Crystal record: CaRhSb2 (P4/nmm)

The starting structure is a calculated one from the Alexandria database (agm002261031).

r2SCAN: meta-GGA DFT (VASP), gave the structure
HSE06: hybrid DFT (VASP), at the r2SCAN geometry
PBEsol: plane-wave DFT (VASP), relaxed for itself
PET-OMat-S: machine-learned potential, relaxed for itself

Computing times, on virtual CPUs of a shared Intel Xeon server
Method | k-points | One run
r2SCAN (VASP) | 8×8×4 | not given
r2SCAN (GPAW) | 8×8×4 | 7.4 min on 8 CPUs
PBEsol (VASP) | 8×8×4 | not given
v2-sregTM (VASP) | 8×8×4 | not given
r2SCAN+rVV10 (VASP) | 8×8×4 | not given
HSE06 (VASP) | 8×8×4 | not given
PET-OMat-S | n/a | under 1 s on 1 CPU
One run is the wall time to compute the 8-atom cell from scratch, at fixed geometry with those k-points, plus any analysis of its bands, orbitals and charges, which differs between methods. HSE06 (VASP) takes its exact exchange from every second k-point along each axis.

HSE06 tends to make a metal's bands too wide and its moments too large, so a GGA is often nearer to measurement. The density of states is a broadened average over interpolated bands, and can be 20% or more from the value at the Fermi level itself.

The crystal is tetragonal (P4/nmm). Its primitive cell in POSCAR format:
CaRhSb2
1.0
4.3623 0 0
0 4.3623 0
0 0 10.1753
Ca Rh Sb
2 2 4
Direct
0.5 0 0.2542
0 0.5 0.7458
0 0 0
0.5 0.5 0
0 0 0.5
0.5 0.5 0.5
0.5 0 0.8578
0 0.5 0.1422

Property | Method and value
Formation energy (eV/atom) | r2SCAN gives −0.753, PBEsol gives −0.688, PET-OMat-S gives −0.656
Volume per atom (Å³) | r2SCAN gives 24.20, PBEsol gives 23.06, PET-OMat-S gives 24.10
Bulk modulus (GPa) | PBEsol gives 58
Density of states at E_F (states/eV per atom) | r2SCAN gives 0.69, HSE06 gives 0.47, PBEsol gives 0.67
Shear modulus (GPa) | PBEsol gives 34
Debye temperature from elasticity (K) | PBEsol gives 256
Highest phonon at Γ (cm⁻¹) | PBEsol gives 208, PET-OMat-S gives 194

It has no band gap in r2SCAN, and the states at the Fermi level are mainly Rh d and Sb p. It has none in HSE06 either. With 11×11×5 k-points in place of 8×8×4, r2SCAN gives a density of states at E_F of 0.62 states/eV per atom.

At 0 K, PBEsol finds no imaginary vibration at the zone centre, though PET-OMat-S finds it unstable against strain.